Relaxed structures: In3AlN3As

One point defect at a time was put into In3AlN3As: N vacancy (site 3 of 3); As-on-In antisite (site 2 of 3). The perfect cell has 32 atoms. Its lattice was held, and the atoms relaxed.

In3AlN3As (P3m1), relaxed in r2SCAN:
{"group": "P3m1", "cell": {"a": 3.646, "c": 11.876}, "sites": [["Al", "1b", "1/3", "2/3", 0.2109], ["As", "1a", 0, 0, 0.3008], ["In", "1a", 0, 0, 0.523], ["In", "1a", 0, 0, 0.9973], ["In", "1b", "1/3", "2/3", 0.7609], ["N", "1a", 0, 0, 0.8154], ["N", "1b", "1/3", "2/3", 0.0534], ["N", "1b", "1/3", "2/3", 0.5783]]}

In3AlN3As (P3m1), relaxed in PBEsol:
{"group": "P3m1", "cell": {"a": 3.63, "c": 11.897}, "sites": [["Al", "1b", "1/3", "2/3", 0.7905], ["As", "1a", 0, 0, 0.6973], ["In", "1a", 0, 0, 0.0037], ["In", "1a", 0, 0, 0.4756], ["In", "1b", "1/3", "2/3", 0.2392], ["N", "1a", 0, 0, 0.1848], ["N", "1b", "1/3", "2/3", 0.4212], ["N", "1b", "1/3", "2/3", 0.9477]]}

In3AlN3As (P3m1), relaxed in r2SCAN+SOC:
{"group": "P3m1", "cell": {"a": 3.645, "c": 11.874}, "sites": [["Al", "1c", "2/3", "1/3", 0.2109], ["As", "1a", 0, 0, 0.3009], ["In", "1a", 0, 0, 0.523], ["In", "1a", 0, 0, 0.9973], ["In", "1c", "2/3", "1/3", 0.7608], ["N", "1a", 0, 0, 0.8154], ["N", "1c", "2/3", "1/3", 0.0534], ["N", "1c", "2/3", "1/3", 0.5783]]}

A neutral N vacancy (site 3 of 3) in In3AlN3As (P3m1), 32-atom cell, relaxed in r2SCAN:
{"group": "P3m1", "cell": {"a": 7.292, "c": 11.876}, "sites": [["Al", "1a", 0, 0, 0.804], ["Al", "3d", 0.002, 0.501, 0.7901], ["As", "1b", "1/3", "2/3", 0.6973], ["As", "3d", 0.33, 0.165, 0.7026], ["In", "1a", 0, 0, 0.239], ["In", "1b", "1/3", "2/3", 0.0035], ["In", "1b", "1/3", "2/3", 0.4747], ["In", "3d", 0.3273, 0.1636, 0.9985], ["In", "3d", 0.333, 0.1665, 0.4774], ["In", "3d", 0.5004, 0.0007, 0.2372], ["N", "1a", 0, 0, 0.4215], ["N", "1b", "1/3", "2/3", 0.1854], ["N", "3d", 0.0009, 0.5005, 0.9472], ["N", "3d", 0.3323, 0.1661, 0.1818], ["N", "3d", 0.5005, 0.0009, 0.4208]]}

A neutral N vacancy (site 3 of 3) in In3AlN3As (P3m1), 32-atom cell, relaxed in PBEsol:
{"group": "P3m1", "cell": {"a": 7.26, "c": 11.897}, "sites": [["Al", "1a", 0, 0, 0.8128], ["Al", "3d", 0.0007, 0.5003, 0.7914], ["As", "1b", "1/3", "2/3", 0.6952], ["As", "3d", 0.3256, 0.1628, 0.7008], ["In", "1a", 0, 0, 0.2387], ["In", "1b", "1/3", "2/3", 0.004], ["In", "1b", "1/3", "2/3", 0.4726], ["In", "3d", 0.3264, 0.1632, 0.9994], ["In", "3d", 0.333, 0.1665, 0.4758], ["In", "3d", 0.5003, 0.0007, 0.2369], ["N", "1a", 0, 0, 0.4206], ["N", "1b", "1/3", "2/3", 0.1853], ["N", "3d", 0.0007, 0.5003, 0.9482], ["N", "3d", 0.3323, 0.1661, 0.1818], ["N", "3d", 0.5005, 0.001, 0.4201]]}

A neutral N vacancy (site 3 of 3) in In3AlN3As (P3m1), 32-atom cell, relaxed in r2SCAN+SOC:
{"group": "P3m1", "cell": {"a": 7.29, "c": 11.874}, "sites": [["Al", "1a", 0, 0, 0.8043], ["Al", "3d", 0.0019, 0.501, 0.7901], ["As", "1b", "1/3", "2/3", 0.6973], ["As", "3d", 0.3297, 0.1649, 0.7025], ["In", "1a", 0, 0, 0.239], ["In", "1b", "1/3", "2/3", 0.0035], ["In", "1b", "1/3", "2/3", 0.4747], ["In", "3d", 0.3273, 0.1637, 0.9985], ["In", "3d", 0.333, 0.1665, 0.4774], ["In", "3d", 0.5003, 0.0007, 0.2372], ["N", "1a", 0, 0, 0.4214], ["N", "1b", "1/3", "2/3", 0.1854], ["N", "3d", 0.0009, 0.5004, 0.9472], ["N", "3d", 0.3323, 0.1661, 0.1818], ["N", "3d", 0.5005, 0.0009, 0.4208]]}

A neutral As-on-In antisite (site 2 of 3) in In3AlN3As (P3m1), 32-atom cell, relaxed in r2SCAN:
{"group": "P3m1", "cell": {"a": 7.292, "c": 11.876}, "sites": [["Al", "1c", "2/3", "1/3", 0.7886], ["Al", "3d", 0.1678, 0.3356, 0.7921], ["As", "1a", 0, 0, 0.0013], ["As", "1a", 0, 0, 0.7036], ["As", "3d", 0.0008, 0.5004, 0.6995], ["In", "1a", 0, 0, 0.4808], ["In", "1c", "2/3", "1/3", 0.2404], ["In", "3d", 0.0003, 0.5001, 0.4765], ["In", "3d", 0.1671, 0.3342, 0.2367], ["In", "3d", 0.5004, 0.0007, 0.0035], ["N", "1a", 0, 0, 0.1657], ["N", "1c", "2/3", "1/3", 0.4224], ["N", "1c", "2/3", "1/3", 0.9464], ["N", "3d", 0.1652, 0.3305, 0.4194], ["N", "3d", 0.1699, 0.3397, 0.9503], ["N", "3d", 0.5006, 0.0011, 0.1855]]}

A neutral As-on-In antisite (site 2 of 3) in In3AlN3As (P3m1), 32-atom cell, relaxed in PBEsol:
{"group": "P3m1", "cell": {"a": 7.26, "c": 11.897}, "sites": [["Al", "1c", "2/3", "1/3", 0.7902], ["Al", "3d", 0.1681, 0.3361, 0.7935], ["As", "1a", 0, 0, 0.0002], ["As", "1a", 0, 0, 0.702], ["As", "3d", 0.0006, 0.5003, 0.6977], ["In", "1a", 0, 0, 0.4792], ["In", "1c", "2/3", "1/3", 0.2404], ["In", "3d", 0.0006, 0.5003, 0.4748], ["In", "3d", 0.1665, 0.3329, 0.2368], ["In", "3d", 0.5003, 0.0007, 0.0048], ["N", "1a", 0, 0, 0.1661], ["N", "1c", "2/3", "1/3", 0.422], ["N", "1c", "2/3", "1/3", 0.9476], ["N", "3d", 0.1652, 0.3305, 0.4192], ["N", "3d", 0.1685, 0.337, 0.9515], ["N", "3d", 0.5005, 0.0009, 0.1858]]}

A neutral As-on-In antisite (site 2 of 3) in In3AlN3As (P3m1), 32-atom cell, relaxed in r2SCAN+SOC:
{"group": "P3m1", "cell": {"a": 7.29, "c": 11.874}, "sites": [["Al", "1c", "2/3", "1/3", 0.7886], ["Al", "3d", 0.1678, 0.3356, 0.7921], ["As", "1a", 0, 0, 0.0011], ["As", "1a", 0, 0, 0.7035], ["As", "3d", 0.0009, 0.5005, 0.6995], ["In", "1a", 0, 0, 0.4808], ["In", "1c", "2/3", "1/3", 0.2405], ["In", "3d", 0.0003, 0.5001, 0.4765], ["In", "3d", 0.1671, 0.3341, 0.2367], ["In", "3d", 0.5004, 0.0008, 0.0036], ["N", "1a", 0, 0, 0.1656], ["N", "1c", "2/3", "1/3", 0.4225], ["N", "1c", "2/3", "1/3", 0.9464], ["N", "3d", 0.1652, 0.3305, 0.4194], ["N", "3d", 0.17, 0.3399, 0.9503], ["N", "3d", 0.5006, 0.0012, 0.1856]]}
